Ni2TaPO7 (Cm)

Ni2TaPO7 was derived from Ni2VPO7 (Cm) by replacing V by Ta.

Method
HSE06: hybrid DFT (our DFT code), gave the structure
r2SCAN: meta-GGA DFT (our DFT code), relaxed for itself
PBEsol+U: plane-wave DFT (VASP; U = 3.1 eV on V d, U = 5.3 eV on Ni d), at the HSE06 geometry

Computing times, on virtual CPUs of a shared AMD EPYC server
Method | k-points | One run
HSE06 (our DFT code) | 3×3×3 | 2.1 min on 1 CPU
r2SCAN (our DFT code) | 7×7×7 | 3 min on 2 CPUs
PBEsol+U (VASP) | 7×7×7 | not given
OFR2 (VASP) | 7×7×7 | not given
r2SCAN+rVV10 (our DFT code) | 7×7×7 | 82 s on 2 CPUs
HISS (our DFT code) | 3×3×3 | 2.3 min on 1 CPU
PBEsol+DMFT (w2dynamics) | 8×8×8 | not given
One run is the wall time to compute the 11-atom cell from scratch, at fixed geometry with those k-points, plus any analysis of its bands, orbitals and charges, which differs between methods. Semilocal runs correct the energies, forces and stresses of HSE06 (our DFT code) and HISS (our DFT code) for a coarse k-mesh, and a single run's time leaves them out. DMFT's k-points and times are for primitive cells, which can have fewer atoms, and one run covers its bands and all the iterations of its loop.

The formation energy's elemental references include orthorhombic P. The HSE06 k-mesh is coarse, which can put its gap about 0.05 eV off. Bulk Ni2TaPO7 was computed with parallel spins. At its relaxed geometry under PBEsol, the lower of two antiparallel starts ends about 15 meV per magnetic atom lower, so the moment, gap and stability given are not the ground state's.

Structure
Monoclinic, Cm (No. 8), with a = 6.333 Å, b = 8.464 Å, c = 5.010 Å, β = 101.7°
O 2a (0.877, 0, 0.779), 2a (0.467, 0, 0.468), 2a (0.078, 0, 0.356), 4b (0.271, 0.151, 0.773), 4b (0.235, 0.318, 0.198)
P 2a (0.271, 0, 0.605)
Ta 2a (0.755, 0, 0.405)
Ni 4b (0.495, 0.310, 0.990)

Properties
Method | Band gap (eV) | Formation energy (eV/atom) | Spin moment per atom (μB) | Volume per atom (Å³)
HSE06 | 4.64 | −2.210 | 0.36 | 11.95
r2SCAN | 2.11 | −2.134 | 0.36 | 11.80
PBEsol+U | 3.04 | n/a | 0.36 | n/a

PBEsol in our DFT code disagrees on the band gap, giving 0.44 eV. The hybrid HISS in our DFT code disagrees on the band gap, giving 5.88 eV. The Bethe-Salpeter method HSE06+BSE in the program VASP has no result, as its attraction between an electron and a hole came out nearly as large as the gap, or larger. Dynamical mean-field theory (PBEsol+DMFT in w2dynamics; U = 8.9 eV and J = 0.93 eV on Ni d; a static U of 8 eV on O p and 2 eV on P p) describes the paramagnet at 600 K. Such results depend on U and J, and a gap is typically 0.6 eV off. The paramagnet is an insulator, whose states are 66% Ni d just below the gap and 11% just above. It has a gap of about 4.7 eV and unscreened d moments of up to 1.9 μB.

Stability
At 0 K, HSE06 finds no imaginary vibration at the zone centre.